Relaxed structures: Ag2CuSn

In Ag2CuSn, every Sn atom was replaced by Al, In or Bi. Each began in the structure of Ag2CuSn, and the atoms and the lattice relaxed within its symmetry.

Ag2CuAl (P3m1), relaxed in PBE (GPAW):
{"group": "P3m1", "cell": {"a": 2.876, "c": 8.872}, "sites": [["Ag", "1a", 0, 0, 0.7635], ["Ag", "1b", "1/3", "2/3", 0.4848], ["Al", "1b", "1/3", "2/3", 0.0162], ["Cu", "1a", 0, 0, 0.2354]]}

Ag2CuIn (P3m1), unstable to distortion according to a learned potential, relaxed in PBE (GPAW):
{"group": "P3m1", "cell": {"a": 3.011, "c": 9.156}, "sites": [["Ag", "1a", 0, 0, 0.7438], ["Ag", "1b", "1/3", "2/3", 0.4849], ["Cu", "1a", 0, 0, 0.2556], ["In", "1b", "1/3", "2/3", 0.0158]]}

Ag2CuAl (P3m1), held on the lattice of Ag2CuSn, relaxed in PBE (GPAW):
{"group": "P3m1", "cell": {"a": 3.11, "c": 8.929}, "sites": [["Ag", "1a", 0, 0, 0.7694], ["Ag", "1b", "1/3", "2/3", 0.4805], ["Al", "1b", "1/3", "2/3", 0.0191], ["Cu", "1a", 0, 0, 0.231]]}
